Relaxed structures: Cd3Zn3S2Se4

In Cd3Zn3S2Se4, one S atom in 6 (site 2 of 2) was replaced by Cl, As or Br. All runs used one cell of 36 atoms, in which the atoms and the lattice relaxed.

Cl substituting for S (site 2 of 2) in Cd3Zn3S2Se4 (Cm), 1 in 6, relaxed in r2SCAN:
36
Lattice="-7.676 6.1734 0.0183 7.676 6.1734 -0.0183 2.6357 0 -9.5112" pbc="T T T"
Cd 6.584 4.116 -9.115
Cd -0.951 6.165 -8.991
Cd 6.724 8.24 -9.009
Zn 3.329 10.289 -8.592
Zn 3.081 2.06 -8.496
Zn 3.081 6.171 -8.496
Se 4.317 4.116 -7.804
Se -3.329 6.192 -7.79
Se 4.347 8.212 -7.808
S 1.017 2.056 -7.366
S 1.017 6.175 -7.366
Cl 1.053 10.289 -7.348
Cd 0.795 4.116 -5.868
Cd 8.435 6.33 -5.766
Cd 0.759 8.074 -5.747
Cd 4.892 4.116 -5.185
Cd -2.753 6.158 -5.163
Cd 4.923 8.247 -5.181
S -1.384 4.116 -4.516
S 6.249 6.167 -4.518
S -1.427 8.238 -4.5
Se 2.576 4.116 -3.919
Se -5.074 6.164 -3.894
Se 2.602 8.241 -3.912
Zn 2.395 2.058 -2.57
Zn 2.395 6.173 -2.57
Zn 2.384 10.289 -2.56
Zn -1.057 4.116 -2.192
Zn 6.622 6.193 -2.201
Zn -1.054 8.212 -2.183
Se 0.174 2.062 -1.453
Se 0.174 6.169 -1.453
Se 0.154 10.289 -1.465
Se -3.304 4.116 -1.103
Se 4.384 6.189 -1.116
Se -3.292 8.216 -1.097

Cl substituting for S (site 2 of 2) in Cd3Zn3S2Se4 (Cm), 1 in 6, relaxed in PBEsol:
36
Lattice="-7.6151 6.1304 0.0165 7.6151 6.1304 -0.0165 2.6128 0 -9.4323" pbc="T T T"
Cd 6.533 4.087 -9.045
Cd -0.95 6.117 -8.911
Cd 6.665 8.187 -8.928
Zn 3.281 10.217 -8.505
Zn 3.057 2.047 -8.422
Zn 3.057 6.127 -8.422
Se 4.287 4.087 -7.738
Se -3.305 6.152 -7.721
Se 4.31 8.152 -7.738
S 1.003 2.046 -7.303
S 1.003 6.127 -7.303
Cl 1.033 10.217 -7.281
Cd 0.788 4.087 -5.817
Cd 8.372 6.292 -5.716
Cd 0.757 8.012 -5.7
Cd 4.859 4.087 -5.146
Cd -2.725 6.115 -5.124
Cd 4.89 8.189 -5.14
S -1.374 4.087 -4.486
S 6.199 6.124 -4.489
S -1.416 8.18 -4.473
Se 2.562 4.087 -3.891
Se -5.028 6.119 -3.865
Se 2.587 8.185 -3.881
Zn 2.374 2.043 -2.549
Zn 2.374 6.13 -2.549
Zn 2.357 10.217 -2.534
Zn -1.049 4.087 -2.178
Zn 6.572 6.15 -2.188
Zn -1.043 8.154 -2.171
Se 0.144 10.217 -1.451
Se 0.169 2.049 -1.441
Se 0.169 6.125 -1.441
Se -3.279 4.087 -1.092
Se 4.351 6.152 -1.103
Se -3.264 8.152 -1.087

As substituting for S (site 2 of 2) in Cd3Zn3S2Se4 (Cm), 1 in 6, spin-polarized, relaxed in r2SCAN:
36
Lattice="-7.644 6.1558 0.0497 7.644 6.1558 -0.0497 2.6639 0 -9.4676" pbc="T T T"
Cd 6.799 8.197 -8.998
Cd 6.689 4.104 -8.947
Cd -0.845 6.166 -8.949
Zn 3.178 10.26 -8.481
Zn 3.112 2.036 -8.426
Zn 3.112 6.172 -8.426
Se 4.324 4.104 -7.785
Se -3.216 6.172 -7.779
Se 4.428 8.192 -7.829
S 1.066 2.066 -7.285
S 1.066 6.142 -7.285
As 1.097 10.26 -7.314
Cd 8.388 6.161 -5.859
Cd 0.797 4.104 -5.811
Cd 0.744 8.202 -5.809
Cd 4.916 4.104 -5.173
Cd -2.762 6.145 -5.156
Cd 4.882 8.218 -5.206
S -1.39 4.104 -4.495
S 6.226 6.18 -4.511
S -1.418 8.184 -4.461
Se 2.592 4.104 -3.897
Se -5.056 6.172 -3.858
Se 2.588 8.192 -3.907
Zn 2.371 2.058 -2.554
Zn 2.371 6.15 -2.554
Zn 2.401 10.26 -2.592
Zn -1.047 4.104 -2.181
Zn 6.601 6.148 -2.212
Zn -1.043 8.215 -2.162
Se 0.204 10.26 -1.48
Se 0.167 2.052 -1.432
Se 0.167 6.156 -1.432
Se -3.271 4.104 -1.088
Se 4.364 6.137 -1.129
Se -3.28 8.227 -1.079

As substituting for S (site 2 of 2) in Cd3Zn3S2Se4 (Cm), 1 in 6, spin-polarized, relaxed in PBEsol:
36
Lattice="-7.5892 6.1156 0.0548 7.5892 6.1156 -0.0548 2.6517 0 -9.3867" pbc="T T T"
Cd 6.648 4.077 -8.863
Cd -0.828 6.129 -8.866
Cd 6.761 8.141 -8.921
Zn 3.172 10.193 -8.409
Zn 3.095 2.02 -8.349
Zn 3.095 6.134 -8.349
Se 4.407 8.139 -7.765
Se 4.299 4.077 -7.72
Se -3.183 6.131 -7.71
S 1.061 2.053 -7.215
S 1.061 6.101 -7.215
As 1.1 10.193 -7.246
Cd 0.791 4.077 -5.76
Cd 8.327 6.123 -5.818
Cd 0.738 8.147 -5.763
Cd 4.852 8.165 -5.164
Cd 4.887 4.077 -5.133
Cd -2.737 6.105 -5.11
S -1.38 4.077 -4.463
S 6.182 6.139 -4.486
S -1.407 8.13 -4.431
Se 2.581 4.077 -3.866
Se 2.574 8.138 -3.879
Se -5.015 6.132 -3.824
Zn 2.384 10.193 -2.573
Zn 2.353 2.044 -2.532
Zn 2.353 6.11 -2.532
Zn -1.04 4.077 -2.164
Zn 6.554 6.108 -2.2
Zn -1.036 8.161 -2.146
Se 0.202 10.193 -1.469
Se 0.163 2.038 -1.42
Se 0.163 6.116 -1.42
Se -3.247 4.077 -1.071
Se 4.335 6.093 -1.117
Se -3.254 8.176 -1.062

Br substituting for S (site 2 of 2) in Cd3Zn3S2Se4 (Cm), 1 in 6, relaxed in r2SCAN:
36
Lattice="-7.6918 6.187 0.0189 7.6918 6.187 -0.0189 2.6419 0 -9.5381" pbc="T T T"
Cd 6.522 4.125 -9.203
Cd -0.939 6.176 -9.019
Cd 6.753 8.261 -9.038
Zn 3.413 10.312 -8.657
Zn 3.091 2.06 -8.523
Zn 3.091 6.189 -8.523
Se 4.31 4.125 -7.822
Se -3.318 6.213 -7.82
Se 4.374 8.224 -7.838
S 1.025 2.074 -7.387
S 1.025 6.175 -7.387
Br 1.017 10.312 -7.352
Cd 0.799 4.125 -5.876
Cd 8.438 6.421 -5.729
Cd 0.746 8.015 -5.71
Cd 4.909 4.125 -5.201
Cd -2.76 6.163 -5.186
Cd 4.932 8.273 -5.205
S -1.385 4.125 -4.526
S 6.247 6.19 -4.517
S -1.445 8.247 -4.498
Se 2.587 4.125 -3.927
Se -5.076 6.182 -3.899
Se 2.616 8.254 -3.918
Zn 2.4 2.061 -2.577
Zn 2.4 6.188 -2.577
Zn 2.392 10.312 -2.576
Zn -1.058 4.125 -2.2
Zn 6.638 6.208 -2.203
Zn -1.054 8.228 -2.184
Se 0.174 2.067 -1.456
Se 0.174 6.182 -1.456
Se 0.161 10.312 -1.484
Se -3.31 4.125 -1.111
Se 4.391 6.21 -1.125
Se -3.301 8.226 -1.106

Br substituting for S (site 2 of 2) in Cd3Zn3S2Se4 (Cm), 1 in 6, relaxed in PBEsol:
36
Lattice="-7.632 6.1437 0.0169 7.632 6.1437 -0.0169 2.6189 0 -9.4585" pbc="T T T"
Cd 6.476 4.096 -9.125
Cd 6.695 8.204 -8.957
Cd -0.937 6.131 -8.94
Zn 3.367 10.239 -8.57
Zn 3.065 2.047 -8.447
Zn 3.065 6.145 -8.447
Se 4.277 4.096 -7.754
Se -3.292 6.172 -7.75
Se 4.34 8.163 -7.767
S 1.01 2.062 -7.322
S 1.01 6.129 -7.322
Br 1.011 10.239 -7.29
Cd 0.792 4.096 -5.826
Cd 8.375 6.372 -5.683
Cd 0.743 7.963 -5.667
Cd 4.875 4.096 -5.16
Cd 4.897 8.215 -5.162
Cd -2.735 6.12 -5.145
S -1.376 4.096 -4.497
S 6.197 6.146 -4.488
S -1.435 8.189 -4.471
Se 2.571 4.096 -3.899
Se -5.033 6.138 -3.871
Se 2.599 8.197 -3.887
Zn 2.378 2.047 -2.555
Zn 2.378 6.144 -2.555
Zn 2.366 10.239 -2.551
Zn -1.051 4.096 -2.186
Zn 6.588 6.165 -2.189
Zn -1.044 8.17 -2.172
Se 0.152 10.239 -1.471
Se 0.169 2.054 -1.444
Se 0.169 6.137 -1.444
Se -3.286 4.096 -1.1
Se 4.357 6.171 -1.113
Se -3.275 8.164 -1.096
